Relaxed structures: CdHg2S3

Films of CdHg2S3 with (11-20) faces were cut to different thicknesses. Each has the bulk's composition, and bare surfaces. Indices refer to the conventional cell of the ordered crystal (P3m1). On the cubic axes of the simpler crystal in which Cd and Hg aren't told apart, (11-20) is of the type {110}. The in-plane lattice was held at the bulk's, and all atoms relaxed.

The (11-20) surface of CdHg2S3 (P3m1), 4.2 Å film, relaxed in PBE (VASP):
12
Lattice="10.3445 0 0 0 7.3268 0 0 0 15.115" pbc="T T F"
S 5.908 1.049 6.321
S 2.453 3.456 6.316
S 9.378 5.972 6.35
Hg 3.56 1.346 7.199
Cd 0.128 3.88 7.179
Hg 7.02 6.277 7.201
Cd 0.128 0.216 7.936
Hg 7.02 2.614 7.914
Hg 3.56 5.01 7.916
S 9.378 2.309 8.765
S 5.908 4.713 8.794
S 2.453 7.119 8.799

The (11-20) surface of CdHg2S3 (P3m1), 6.3 Å film, relaxed in PBE (VASP):
18
Lattice="10.3445 0 0 0 7.3268 0 0 0 17.23" pbc="T T F"
S 2.526 3.647 6.348
S 6.026 1.178 6.351
S 9.496 6.053 6.4
Hg 3.603 1.463 6.866
Cd 0.098 3.806 6.904
Hg 7.071 6.299 6.907
Hg 6.719 2.265 8.615
S 9.383 2.274 8.615
Hg 3.256 4.706 8.615
S 5.909 4.754 8.615
S 2.509 7.222 8.615
Cd 10.273 7.155 8.615
Cd 0.098 3.806 10.326
Hg 7.071 6.299 10.323
Hg 3.603 1.463 10.364
S 9.496 6.053 10.83
S 6.026 1.178 10.879
S 2.526 3.647 10.882

The (11-20) surface of CdHg2S3 (P3m1), 8.5 Å film, relaxed in PBE (VASP):
24
Lattice="10.3445 0 0 0 7.3268 0 0 0 19.345" pbc="T T F"
S 5.938 1.107 6.308
S 2.526 3.527 6.265
S 9.485 6.061 6.372
Cd 0.168 3.881 7.04
Hg 3.545 1.378 7.11
Hg 7.098 6.323 7.071
Hg 6.848 2.504 8.178
Hg 3.459 4.893 8.155
Cd 10.298 7.258 8.458
S 9.41 2.352 8.699
S 5.961 4.817 8.752
S 2.503 7.188 8.799
S 2.503 3.525 10.546
S 5.961 1.154 10.593
S 9.41 6.015 10.646
Cd 10.298 3.595 10.887
Hg 3.459 1.229 11.19
Hg 6.848 6.168 11.167
Hg 3.545 5.041 12.235
Cd 0.168 0.218 12.305
Hg 7.098 2.659 12.274
S 9.485 2.397 12.972
S 5.938 4.77 13.037
S 2.526 7.191 13.08
